Relaxed structures: SrMg2In

In SrMg2In, every Mg atom was replaced by Zn or Ag. Each began in the structure of SrMg2In, and the atoms and the lattice relaxed within its symmetry.

SrMg2In (F-43m), relaxed in PBEsol (our DFT code):
{"group": "F-43m", "cell": {"a": 7.498}, "sites": [["In", "4d", 0.25, 0.25, 0.75], ["Mg", "4b", 0, 0, 0.5], ["Mg", "4c", 0.25, 0.25, 0.25], ["Sr", "4a", 0, 0, 0]]}

SrMg2In (F-43m), relaxed in LDA (Quantum ESPRESSO):
{"group": "F-43m", "cell": {"a": 7.38}, "sites": [["In", "4d", 0.25, 0.25, 0.75], ["Mg", "4b", 0, 0, 0.5], ["Mg", "4c", 0.25, 0.25, 0.25], ["Sr", "4a", 0, 0, 0]]}

SrMg2In (F-43m), relaxed in vdW-DF3-opt2 (Quantum ESPRESSO):
{"group": "F-43m", "cell": {"a": 7.543}, "sites": [["In", "4d", 0.25, 0.25, 0.75], ["Mg", "4b", 0, 0, 0.5], ["Mg", "4c", 0.25, 0.25, 0.25], ["Sr", "4a", 0, 0, 0]]}

SrMg2In (F-43m), relaxed in rSCAN (VASP):
{"group": "F-43m", "cell": {"a": 7.57}, "sites": [["In", "4d", 0.25, 0.25, 0.75], ["Mg", "4b", 0, 0, 0.5], ["Mg", "4c", 0.25, 0.25, 0.25], ["Sr", "4a", 0, 0, 0]]}

SrMg2In (F-43m), relaxed in HSE06 (our DFT code):
{"group": "F-43m", "cell": {"a": 7.591}, "sites": [["In", "4d", 0.25, 0.25, 0.75], ["Mg", "4b", 0, 0, 0.5], ["Mg", "4c", 0.25, 0.25, 0.25], ["Sr", "4a", 0, 0, 0]]}

SrMg2In (F-43m), relaxed in HISS (our DFT code):
{"group": "F-43m", "cell": {"a": 7.585}, "sites": [["In", "4d", 0.25, 0.25, 0.75], ["Mg", "4b", 0, 0, 0.5], ["Mg", "4c", 0.25, 0.25, 0.25], ["Sr", "4a", 0, 0, 0]]}

SrZn2In (F-43m), unstable to distortion according to a learned potential, relaxed in PBEsol (our DFT code):
{"group": "F-43m", "cell": {"a": 7.082}, "sites": [["In", "4d", 0.25, 0.25, 0.75], ["Sr", "4a", 0, 0, 0], ["Zn", "4b", 0, 0, 0.5], ["Zn", "4c", 0.25, 0.25, 0.25]]}

SrZn2In (F-43m), unstable to distortion according to a learned potential, relaxed in LDA (Quantum ESPRESSO):
{"group": "F-43m", "cell": {"a": 6.955}, "sites": [["In", "4d", 0.25, 0.25, 0.75], ["Sr", "4a", 0, 0, 0], ["Zn", "4b", 0, 0, 0.5], ["Zn", "4c", 0.25, 0.25, 0.25]]}

SrZn2In (F-43m), unstable to distortion according to a learned potential, relaxed in vdW-DF3-opt2 (Quantum ESPRESSO):
{"group": "F-43m", "cell": {"a": 7.152}, "sites": [["In", "4d", 0.25, 0.25, 0.75], ["Sr", "4a", 0, 0, 0], ["Zn", "4b", 0, 0, 0.5], ["Zn", "4c", 0.25, 0.25, 0.25]]}

SrZn2In (F-43m), unstable to distortion according to a learned potential, relaxed in rSCAN (VASP):
{"group": "F-43m", "cell": {"a": 7.177}, "sites": [["In", "4d", 0.25, 0.25, 0.75], ["Sr", "4a", 0, 0, 0], ["Zn", "4b", 0, 0, 0.5], ["Zn", "4c", 0.25, 0.25, 0.25]]}

SrZn2In (F-43m), unstable to distortion according to a learned potential, relaxed in HSE06 (our DFT code):
{"group": "F-43m", "cell": {"a": 7.232}, "sites": [["In", "4d", 0.25, 0.25, 0.75], ["Sr", "4a", 0, 0, 0], ["Zn", "4b", 0, 0, 0.5], ["Zn", "4c", 0.25, 0.25, 0.25]]}

SrZn2In (F-43m), unstable to distortion according to a learned potential, relaxed in HISS (our DFT code):
{"group": "F-43m", "cell": {"a": 7.202}, "sites": [["In", "4d", 0.25, 0.25, 0.75], ["Sr", "4a", 0, 0, 0], ["Zn", "4b", 0, 0, 0.5], ["Zn", "4c", 0.25, 0.25, 0.25]]}

SrAg2In (F-43m), unstable to distortion according to a learned potential, relaxed in PBEsol (our DFT code):
{"group": "F-43m", "cell": {"a": 7.173}, "sites": [["Ag", "4b", 0, 0, 0.5], ["Ag", "4c", 0.25, 0.25, 0.25], ["In", "4d", 0.25, 0.25, 0.75], ["Sr", "4a", 0, 0, 0]]}

SrAg2In (F-43m), unstable to distortion according to a learned potential, relaxed in LDA (Quantum ESPRESSO):
{"group": "F-43m", "cell": {"a": 7.054}, "sites": [["Ag", "4b", 0, 0, 0.5], ["Ag", "4c", 0.25, 0.25, 0.25], ["In", "4d", 0.25, 0.25, 0.75], ["Sr", "4a", 0, 0, 0]]}

SrAg2In (F-43m), unstable to distortion according to a learned potential, relaxed in vdW-DF3-opt2 (Quantum ESPRESSO):
{"group": "F-43m", "cell": {"a": 7.25}, "sites": [["Ag", "4b", 0, 0, 0.5], ["Ag", "4c", 0.25, 0.25, 0.25], ["In", "4d", 0.25, 0.25, 0.75], ["Sr", "4a", 0, 0, 0]]}

SrAg2In (F-43m), unstable to distortion according to a learned potential, relaxed in rSCAN (VASP):
{"group": "F-43m", "cell": {"a": 7.285}, "sites": [["Ag", "4b", 0, 0, 0.5], ["Ag", "4c", 0.25, 0.25, 0.25], ["In", "4d", 0.25, 0.25, 0.75], ["Sr", "4a", 0, 0, 0]]}

SrAg2In (F-43m), unstable to distortion according to a learned potential, relaxed in HSE06 (our DFT code):
{"group": "F-43m", "cell": {"a": 7.354}, "sites": [["Ag", "4b", 0, 0, 0.5], ["Ag", "4c", 0.25, 0.25, 0.25], ["In", "4d", 0.25, 0.25, 0.75], ["Sr", "4a", 0, 0, 0]]}

SrAg2In (F-43m), unstable to distortion according to a learned potential, relaxed in HISS (our DFT code):
{"group": "F-43m", "cell": {"a": 7.349}, "sites": [["Ag", "4b", 0, 0, 0.5], ["Ag", "4c", 0.25, 0.25, 0.25], ["In", "4d", 0.25, 0.25, 0.75], ["Sr", "4a", 0, 0, 0]]}

SrZn2In (F-43m), held on the lattice of SrMg2In, relaxed in r2SCAN (our DFT code):
{"group": "F-43m", "cell": {"a": 7.575}, "sites": [["In", "4d", 0.25, 0.25, 0.75], ["Sr", "4a", 0, 0, 0], ["Zn", "4b", 0, 0, 0.5], ["Zn", "4c", 0.25, 0.25, 0.25]]}

SrZn2In (F-43m), held on the lattice of SrMg2In, relaxed in PBEsol (our DFT code):
{"group": "F-43m", "cell": {"a": 7.498}, "sites": [["In", "4d", 0.25, 0.25, 0.75], ["Sr", "4a", 0, 0, 0], ["Zn", "4b", 0, 0, 0.5], ["Zn", "4c", 0.25, 0.25, 0.25]]}

SrZn2In (F-43m), held on the lattice of SrMg2In, relaxed in LDA (Quantum ESPRESSO):
{"group": "F-43m", "cell": {"a": 7.38}, "sites": [["In", "4d", 0.25, 0.25, 0.75], ["Sr", "4a", 0, 0, 0], ["Zn", "4b", 0, 0, 0.5], ["Zn", "4c", 0.25, 0.25, 0.25]]}

SrZn2In (F-43m), held on the lattice of SrMg2In, relaxed in vdW-DF3-opt2 (Quantum ESPRESSO):
{"group": "F-43m", "cell": {"a": 7.543}, "sites": [["In", "4d", 0.25, 0.25, 0.75], ["Sr", "4a", 0, 0, 0], ["Zn", "4b", 0, 0, 0.5], ["Zn", "4c", 0.25, 0.25, 0.25]]}

SrZn2In (F-43m), held on the lattice of SrMg2In, relaxed in rSCAN (VASP):
{"group": "F-43m", "cell": {"a": 7.57}, "sites": [["In", "4d", 0.25, 0.25, 0.75], ["Sr", "4a", 0, 0, 0], ["Zn", "4b", 0, 0, 0.5], ["Zn", "4c", 0.25, 0.25, 0.25]]}

SrZn2In (F-43m), held on the lattice of SrMg2In, relaxed in HSE06 (our DFT code):
{"group": "F-43m", "cell": {"a": 7.591}, "sites": [["In", "4d", 0.25, 0.25, 0.75], ["Sr", "4a", 0, 0, 0], ["Zn", "4b", 0, 0, 0.5], ["Zn", "4c", 0.25, 0.25, 0.25]]}

SrZn2In (F-43m), held on the lattice of SrMg2In, relaxed in HISS (our DFT code):
{"group": "F-43m", "cell": {"a": 7.585}, "sites": [["In", "4d", 0.25, 0.25, 0.75], ["Sr", "4a", 0, 0, 0], ["Zn", "4b", 0, 0, 0.5], ["Zn", "4c", 0.25, 0.25, 0.25]]}
